Relaxed structures: MoSeTe

Biaxial strain was applied to MoSeTe in the (0001) plane. Positive strain is tensile. Indices refer to the conventional cell of the ordered crystal (P-3m1). The atoms and the rest of the lattice relaxed, so that the only stress is the imposed one.

MoSeTe (P-3m1), -1.2% biaxial strain in the (0001) plane, relaxed in PBE+D3(BJ) (VASP):
{"group": "P-3m1", "cell": {"a": 3.345, "c": 13.295}, "sites": [["Mo", "2d", "1/3", "2/3", 0.2355], ["Se", "2d", "1/3", "2/3", 0.8876], ["Te", "2d", "1/3", "2/3", 0.6222]]}

MoSeTe (P-3m1), -2.4% biaxial strain in the (0001) plane, relaxed in PBE+D3(BJ) (VASP):
{"group": "P-3m1", "cell": {"a": 3.305, "c": 13.367}, "sites": [["Mo", "2d", "1/3", "2/3", 0.2355], ["Se", "2d", "1/3", "2/3", 0.8881], ["Te", "2d", "1/3", "2/3", 0.6217]]}

MoSeTe (P-3m1), -3.6% biaxial strain in the (0001) plane, relaxed in PBE+D3(BJ) (VASP):
{"group": "P-3m1", "cell": {"a": 3.264, "c": 13.441}, "sites": [["Mo", "2d", "1/3", "2/3", 0.2355], ["Se", "2d", "1/3", "2/3", 0.8885], ["Te", "2d", "1/3", "2/3", 0.6212]]}

MoSeTe (P-3m1), -3.6% biaxial strain in the (0001) plane, other dimensions held, relaxed in PBE+D3(BJ) (VASP):
{"group": "P-3m1", "cell": {"a": 3.264, "c": 13.225}, "sites": [["Mo", "2d", "1/3", "2/3", 0.2351], ["Se", "2d", "1/3", "2/3", 0.8906], ["Te", "2d", "1/3", "2/3", 0.6196]]}
